Crystal record: Al6C3Te2Se (P31m)

Al6C3Te2Se was built from Al2CSe (P3m1; itself made from GaN by substitution) by replacing 66.7% of the Se by Te in an ordered pattern.

Structure relaxed by PBEsol in our DFT code. Also run on that structure: mBJ (VASP). Relaxed separately: the machine-learned potential PET-OMAD-S.

Computing times, on virtual CPUs of a shared Intel Xeon (Granite Rapids) server
Method | k-points | One run
PBEsol (our DFT code) | 5×5×5 | 51 s on 1 CPU
mBJ (VASP) | 5×5×5 | not given
PET-OMAD-S | n/a | under 1 s on 1 CPU
One run is the wall time to compute the 12-atom cell from scratch, at fixed geometry with those k-points, plus any analysis of its bands, orbitals and charges, which differs between methods.

Spin-orbit coupling is left out of the properties listed below, though the crystal holds Te. The formation energy's elemental references include diamond-cubic C. In PBEsol, the conduction edge lies off the points of symmetry and was only roughly located, which at times puts the electron mass 10% or more off.

The crystal is trigonal (P31m). Its primitive cell in fractional coordinates:
a, b, c = 6.201, 6.201, 6.566 Å; α, β, γ = 90°, 90°, 120°
C 0 0.0024 0.1204
C 0.3309 0.6643 0.1204
C 0.6691 0.3333 0.1204
Al 0 0.0128 0.4144
Al 0.3206 0.6539 0.4144
Al 0.6794 0.3333 0.4144
Al 0.3333 0 0.0826
Al 0.6667 0.6667 0.0826
Al 0 0.3333 0.0723
Te 0.3333 0 0.6441
Te 0.6667 0.6667 0.6441
Se 0 0.3333 0.6197

Property | PBEsol | mBJ | PET-OMAD-S
Band gap (eV) | 1.00 | 1.73 | n/a
Formation energy (eV/atom) | −0.052 | n/a | −0.048
Volume per atom (Å³) | 18.22 | n/a | 18.37
Bulk modulus (GPa) | 69 | n/a | 64
Harmonic-mean electron mass (m_e) | 0.336 | 0.387 | n/a
Harmonic-mean hole mass (m_e) | 0.35 | 0.40 | n/a
Shear modulus (GPa) | 43 | n/a | 37
Debye temperature from elasticity (K) | 407 | n/a | 379

In PBEsol the gap is indirect; the valence edge is mainly Te p and Se p.

At 0 K, PBEsol finds no imaginary vibration at the zone centre.